Relaxed structures: BaSe3

In BaSe3, every Ba atom was replaced by Ca or Sr. Each began in the structure of BaSe3, and the atoms and the lattice relaxed within its symmetry.

BaSe3 (Pc), relaxed in MS-PBEl (VASP) (doubtful: it relaxed to a cell whose proportions differ from the given one's by over 8%):
{"group": "Pc", "cell": {"a": 5.61, "b": 7.811, "c": 8.05, "beta": 129.19}, "sites": [["Ba", "2a", 0.0191, 0.2386, 0.0026], ["Se", "2a", 0.0131, 0.214, 0.5277], ["Se", "2a", 0.3961, 0.1066, 0.511], ["Se", "2a", 0.7161, 0.3979, 0.2241]]}

BaSe3 (Pc), relaxed in HSE06 (our DFT code) (doubtful: it relaxed to a cell whose proportions differ from the given one's by over 8%):
{"group": "Pc", "cell": {"a": 5.543, "b": 7.692, "c": 7.92, "beta": 128.95}, "sites": [["Ba", "2a", 0.019, 0.2388, 0.0019], ["Se", "2a", 0.0142, 0.2151, 0.5295], ["Se", "2a", 0.3971, 0.1068, 0.5114], ["Se", "2a", 0.7142, 0.398, 0.2226]]}

BaSe3 (Pc), relaxed in r2SCANh+SOC (our DFT code) (doubtful: it relaxed to a cell whose proportions differ from the given one's by over 8%):
{"group": "Pc", "cell": {"a": 5.548, "b": 7.633, "c": 7.91, "beta": 128.88}, "sites": [["Ba", "2a", 0.0183, 0.2386, 0.0024], ["Se", "2a", 0.0167, 0.2185, 0.5306], ["Se", "2a", 0.3989, 0.1076, 0.5123], ["Se", "2a", 0.7105, 0.3995, 0.2201]]}

CaSe3 (Pc), relaxed in r2SCAN (our DFT code):
{"group": "Pc", "cell": {"a": 5.237, "b": 7.175, "c": 7.178, "beta": 128.94}, "sites": [["Ca", "2a", 0.0306, 0.2477, 0.0024], ["Se", "2a", 0.0036, 0.2026, 0.5431], ["Se", "2a", 0.4104, 0.1023, 0.5131], ["Se", "2a", 0.6998, 0.4061, 0.2067]]}

CaSe3 (Pc), relaxed in MS-PBEl (VASP):
{"group": "Pc", "cell": {"a": 5.249, "b": 7.345, "c": 7.228, "beta": 128.49}, "sites": [["Ca", "2a", 0.0318, 0.2484, 0.001], ["Se", "2a", 0.4094, 0.1044, 0.5109], ["Se", "2a", 0.7065, 0.4034, 0.2131], ["Se", "2a", 0.9967, 0.1982, 0.5403]]}

CaSe3 (Pc), relaxed in HSE06 (our DFT code):
{"group": "Pc", "cell": {"a": 5.246, "b": 7.203, "c": 7.172, "beta": 128.94}, "sites": [["Ca", "2a", 0.0317, 0.2479, 0.002], ["Se", "2a", 0.0025, 0.2018, 0.5416], ["Se", "2a", 0.4076, 0.1031, 0.5135], ["Se", "2a", 0.7025, 0.4043, 0.2084]]}

CaSe3 (Pc), relaxed in r2SCANh+SOC (our DFT code):
{"group": "Pc", "cell": {"a": 5.259, "b": 7.171, "c": 7.171, "beta": 129.03}, "sites": [["Ca", "2a", 0.0317, 0.2475, 0.0021], ["Se", "2a", 0.0046, 0.2037, 0.5425], ["Se", "2a", 0.4079, 0.1031, 0.5145], ["Se", "2a", 0.7003, 0.4051, 0.2062]]}

SrSe3 (Pc), relaxed in MS-PBEl (VASP):
{"group": "Pc", "cell": {"a": 5.395, "b": 7.598, "c": 7.598, "beta": 128.59}, "sites": [["Se", "2a", 0.0026, 0.2049, 0.5334], ["Se", "2a", 0.4037, 0.1056, 0.5106], ["Se", "2a", 0.7125, 0.4012, 0.2204], ["Sr", "2a", 0.0256, 0.2422, 0.001]]}

SrSe3 (Pc), relaxed in HSE06 (our DFT code):
{"group": "Pc", "cell": {"a": 5.37, "b": 7.449, "c": 7.502, "beta": 128.85}, "sites": [["Se", "2a", 0.0062, 0.2077, 0.5353], ["Se", "2a", 0.403, 0.1044, 0.5128], ["Se", "2a", 0.7088, 0.4016, 0.2157], ["Sr", "2a", 0.0264, 0.2427, 0.0016]]}

SrSe3 (Pc), relaxed in r2SCANh+SOC (our DFT code):
{"group": "Pc", "cell": {"a": 5.386, "b": 7.404, "c": 7.497, "beta": 128.94}, "sites": [["Se", "2a", 0.0088, 0.2104, 0.5364], ["Se", "2a", 0.4035, 0.1043, 0.5139], ["Se", "2a", 0.7057, 0.4027, 0.2128], ["Sr", "2a", 0.0263, 0.2427, 0.0022]]}

CaSe3 (Pc), held on the lattice of BaSe3, relaxed in PBEsol (our DFT code):
{"group": "Pc", "cell": {"a": 5.121, "b": 7.777, "c": 7.895, "beta": 129.58}, "sites": [["Ca", "2a", 0.0166, 0.2413, 0.0103], ["Se", "2a", 0.4222, 0.0984, 0.4977], ["Se", "2a", 0.7086, 0.3986, 0.2296], ["Se", "2a", 0.997, 0.1953, 0.5277]]}

CaSe3 (Pc), held on the lattice of BaSe3, relaxed in r2SCAN (our DFT code) (doubtful: it relaxed to a cell whose proportions differ from the given one's by over 8%):
{"group": "Pc", "cell": {"a": 5.504, "b": 7.667, "c": 7.941, "beta": 128.93}, "sites": [["Ca", "2a", 0.0737, 0.2485, 0.0253], ["Se", "2a", 0.3641, 0.0913, 0.4922], ["Se", "2a", 0.7205, 0.4103, 0.2284], ["Se", "2a", 0.9861, 0.2039, 0.5195]]}

CaSe3 (Pc), held on the lattice of BaSe3, relaxed in HSE06 (our DFT code) (doubtful: it relaxed to a cell whose proportions differ from the given one's by over 8%):
{"group": "Pc", "cell": {"a": 5.533, "b": 7.696, "c": 7.913, "beta": 128.85}, "sites": [["Ca", "2a", 0.0967, 0.257, 0.0392], ["Se", "2a", 0.3403, 0.0862, 0.482], ["Se", "2a", 0.7303, 0.4164, 0.2302], ["Se", "2a", 0.9771, 0.207, 0.514]]}

CaSe3 (Pc), held on the lattice of BaSe3, relaxed in r2SCANh+SOC (our DFT code) (doubtful: it relaxed to a cell whose proportions differ from the given one's by over 8%):
{"group": "Pc", "cell": {"a": 5.543, "b": 7.636, "c": 7.909, "beta": 128.86}, "sites": [["Ca", "2a", 0.0738, 0.2485, 0.0234], ["Se", "2a", 0.3621, 0.0928, 0.4942], ["Se", "2a", 0.7214, 0.4096, 0.2277], ["Se", "2a", 0.9872, 0.2053, 0.52]]}
